Relaxed structures: HfO2

Films of HfO2 with (001) faces were cut to different thicknesses. Each has the bulk's composition, and bare surfaces. The in-plane lattice was held at the bulk's, and all atoms relaxed.

The (001) surface of HfO2 (I41/amd), 5.2 Å film, relaxed in PBEsol (VASP):
6
Lattice="3.9727 0 0 0 3.9727 0 0 0 16.6139" pbc="T T F"
O 0 1.986 6.497
Hf 1.986 1.986 7.046
O 1.986 0 7.536
O 1.986 1.986 9.078
Hf 1.986 0 9.568
O 0 0 10.117

The (001) surface of HfO2 (I41/amd), 7.8 Å film, relaxed in PBEsol (VASP):
9
Lattice="3.9727 0 0 0 3.9727 0 0 0 19.2298" pbc="T T F"
O 0 1.986 6.51
Hf 1.986 1.986 7.045
O 1.986 0 7.52
O 1.986 1.986 9.097
Hf 1.986 0 9.615
O 0 0 10.133
O 1.986 0 11.71
Hf 0 0 12.185
O 0 1.986 12.72

The (001) surface of HfO2 (I41/amd), 10.5 Å film, relaxed in PBEsol (VASP):
12
Lattice="3.9727 0 0 0 3.9727 0 0 0 21.8456" pbc="T T F"
O 0 1.986 6.507
Hf 1.986 1.986 7.042
O 1.986 0 7.517
O 1.986 1.986 9.097
Hf 1.986 0 9.607
O 0 0 10.117
O 1.986 0 11.728
Hf 0 0 12.239
O 0 1.986 12.748
O 0 0 14.329
Hf 0 1.986 14.803
O 1.986 1.986 15.339

The (001) surface of HfO2 (I41/amd), 13.1 Å film, relaxed in PBEsol (VASP):
15
Lattice="3.9727 0 0 0 3.9727 0 0 0 24.4615" pbc="T T F"
O 0 1.986 6.505
Hf 1.986 1.986 7.041
O 1.986 0 7.516
O 1.986 1.986 9.095
Hf 1.986 0 9.605
O 0 0 10.114
O 1.986 0 11.729
Hf 0 0 12.231
O 0 1.986 12.732
O 0 0 14.347
Hf 0 1.986 14.856
O 1.986 1.986 15.366
O 0 1.986 16.946
Hf 1.986 1.986 17.42
O 1.986 0 17.956
